Relaxed structures: LaPd2Ge2

In LaPd2Ge2, one La atom in 5 was replaced by Sr, Zr or Ba. All runs used one cell of 25 atoms, in which the atoms and the lattice relaxed.

LaPd2Ge2 (I4/mmm), relaxed in rev-vdW-DF2 (CP2K):
{"group": "I4/mmm", "cell": {"a": 4.429, "c": 10.163}, "sites": [["Ge", "4e", 0, 0, 0.3749], ["La", "2a", 0, 0, 0], ["Pd", "4d", 0, 0.5, 0.25]]}

Sr substituting for La in LaPd2Ge2 (I4/mmm), 1 in 5, relaxed in r2SCAN (our DFT code):
{"group": "I4/m", "cell": {"a": 9.821, "c": 10.127}, "sites": [["Ge", "4e", 0, 0, 0.3759], ["Ge", "16i", 0.1001, 0.6981, 0.1251], ["La", "8h", 0.1011, 0.7007, 0.5], ["Pd", "4d", 0, 0.5, 0.25], ["Pd", "16i", 0.101, 0.2001, 0.2495], ["Sr", "2a", 0, 0, 0]]}

Sr substituting for La in LaPd2Ge2 (I4/mmm), 1 in 5, relaxed in PBE (our DFT code):
{"group": "I4/m", "cell": {"a": 9.886, "c": 10.193}, "sites": [["Ge", "4e", 0, 0, 0.3757], ["Ge", "16i", 0.1004, 0.6978, 0.1254], ["La", "8h", 0.101, 0.7009, 0.5], ["Pd", "4d", 0, 0.5, 0.25], ["Pd", "16i", 0.1007, 0.2, 0.2493], ["Sr", "2a", 0, 0, 0]]}

Zr substituting for La in LaPd2Ge2 (I4/mmm), 1 in 5, relaxed in r2SCAN (our DFT code):
{"group": "I4/m", "cell": {"a": 9.641, "c": 10.188}, "sites": [["Ge", "4e", 0, 0, 0.3779], ["Ge", "16i", 0.1015, 0.7036, 0.1211], ["La", "8h", 0.0978, 0.6982, 0.5], ["Pd", "4d", 0, 0.5, 0.25], ["Pd", "16i", 0.0972, 0.198, 0.2464], ["Zr", "2a", 0, 0, 0]]}

Zr substituting for La in LaPd2Ge2 (I4/mmm), 1 in 5, relaxed in PBE (our DFT code):
{"group": "I4/m", "cell": {"a": 9.685, "c": 10.284}, "sites": [["Ge", "4e", 0, 0, 0.378], ["Ge", "16i", 0.1017, 0.7028, 0.121], ["La", "8h", 0.098, 0.6985, 0.5], ["Pd", "4d", 0, 0.5, 0.25], ["Pd", "16i", 0.0973, 0.198, 0.2461], ["Zr", "2a", 0, 0, 0]]}

Zr substituting for La in LaPd2Ge2 (I4/mmm), 1 in 5, relaxed in rev-vdW-DF2 (CP2K):
{"group": "I4/m", "cell": {"a": 9.792, "c": 10.138}, "sites": [["Ge", "4e", 0, 0, 0.376], ["Ge", "16i", 0.1043, 0.7003, 0.1234], ["La", "8h", 0.0986, 0.6995, 0.5], ["Pd", "4d", 0, 0.5, 0.25], ["Pd", "16i", 0.0952, 0.1966, 0.2427], ["Zr", "2a", 0, 0, 0]]}

Ba substituting for La in LaPd2Ge2 (I4/mmm), 1 in 5, relaxed in r2SCAN (our DFT code):
{"group": "I4/m", "cell": {"a": 9.894, "c": 10.115}, "sites": [["Ba", "2a", 0, 0, 0], ["Ge", "4e", 0, 0, 0.3756], ["Ge", "16i", 0.0983, 0.6971, 0.1261], ["La", "8h", 0.1017, 0.7015, 0.5], ["Pd", "4d", 0, 0.5, 0.25], ["Pd", "16i", 0.1033, 0.2015, 0.2524]]}

Ba substituting for La in LaPd2Ge2 (I4/mmm), 1 in 5, relaxed in PBE (our DFT code):
{"group": "I4/m", "cell": {"a": 9.957, "c": 10.178}, "sites": [["Ba", "2a", 0, 0, 0], ["Ge", "4e", 0, 0, 0.3752], ["Ge", "16i", 0.0982, 0.6975, 0.1263], ["La", "8h", 0.1013, 0.7014, 0.5], ["Pd", "4d", 0, 0.5, 0.25], ["Pd", "16i", 0.1032, 0.2014, 0.2526]]}
